Relaxed structures: VSe2

Superlattices of VSe2 and GeSe2 were built with (0001) interfaces. Each has n planes of V and then n of Ge, and n was varied. Each stands free: its atoms and lattice relaxed, so the two kinds of layer share one in-plane lattice. The two pure crystals are given unstrained, in the same structure.

VGeSe4 (P-3m1), 2 + 2 superlattice, spin-polarized, relaxed in PBE+D3(BJ) (GPAW):
{"group": "P-3m1", "cell": {"a": 3.506, "c": 23.243}, "sites": [["Ge", "2c", 0, 0, 0.1295], ["Se", "2d", "1/3", "2/3", 0.0636], ["Se", "2d", "1/3", "2/3", 0.3143], ["Se", "2d", "1/3", "2/3", 0.5574], ["Se", "2d", "1/3", "2/3", 0.8044], ["V", "2c", 0, 0, 0.3784]]}

GeSe2 (P-3m1), relaxed in PBE+D3(BJ) (GPAW):
{"group": "P-3m1", "cell": {"a": 3.6, "c": 5.914}, "sites": [["Ge", "1a", 0, 0, 0], ["Se", "2d", "1/3", "2/3", 0.2558]]}
